Computed properties of CsAu2Cl2I (P21/m)

This crystal was modelled from CsCu2Cl2I (P21/m) by replacing Cu by Au.

The geometry is from r2SCAN (our DFT code, 500 eV cutoff) under symmetry constraints. Single-point runs followed with G0W0@r2SCAN (VASP). Values from PBEsol (our DFT code) follow a separate relaxation.

Computing times, on virtual CPUs of a shared Intel Xeon server
Method | k-points | One run
r2SCAN (our DFT code) | 3×4×3 | 3.7 min on 1 CPU
PBEsol (our DFT code) | 3×4×3 | 2.7 min on 1 CPU
r2SCAN+SOC (our DFT code) | 3×4×3 | 3.2 min on 2 CPUs
DD-RSH-CAM (our DFT code) | 2×2×2 | 5.5 min on 1 CPU
HSE06 (our DFT code) | 2×3×2 | 1.8 min on 2 CPUs
G0W0@r2SCAN (VASP) | 2×2×1 | not given
evGW@r2SCAN (VASP) | 1×2×1 | not given
One run is the wall time to compute the 12-atom cell from scratch, at fixed geometry with those k-points, plus any analysis of its bands, orbitals and charges, which differs between methods. One run of DD-RSH-CAM (our DFT code) leaves out the run for its permittivity. Semilocal runs correct the energies, forces and stresses of HSE06 (our DFT code) for a coarse k-mesh, and a single run's time leaves them out.

A machine-learned potential finds that this structure, once disturbed, distorts and gains at least 140 meV per atom. The G0W0@r2SCAN gap is rough, as its basis and k-mesh aren't fully converged. Spin-orbit coupling is left out of the properties listed below, though the crystal holds I. The formation energy's elemental references include the I2 molecule.

data_CsAu2Cl2I
_symmetry_space_group_name_H-M 'P21/m'
_symmetry_Int_Tables_number 11
_cell_length_a 7.693
_cell_length_b 5.633
_cell_length_c 9.346
_cell_angle_alpha 90
_cell_angle_beta 109.1
_cell_angle_gamma 90
loop_
_atom_site_label
_atom_site_fract_x
_atom_site_fract_y
_atom_site_fract_z
Cl1 0.8747 0.25 0.2683
Cl2 0.3651 0.25 0.6012
Au1 0.5453 0.503 0.1532
I1 0.224 0.25 0.0617
Cs1 0.1543 0.75 0.3689

Property | Method and value
Band gap (eV) | r2SCAN gives 1.36, G0W0@r2SCAN gives 2.22, PBEsol gives 1.07
Formation energy (eV/atom) | r2SCAN gives −0.839, PBEsol gives −0.721
Volume per atom (Å³) | r2SCAN gives 31.90, PBEsol gives 30.30
Harmonic-mean electron mass (m_e) | r2SCAN gives 0.542, PBEsol gives 0.453

In r2SCAN the valence edge is mainly Au d. evGW@r2SCAN tends to overestimate gaps. The self-consistent evGW@r2SCAN in the program VASP gives a band gap of 2.62 eV. The hybrid DD-RSH-CAM in our DFT code disagrees on the band gap, giving 3.12 eV.

At 0 K, r2SCAN finds it unstable, with imaginary vibration at the zone centre (down to 57i cm⁻¹).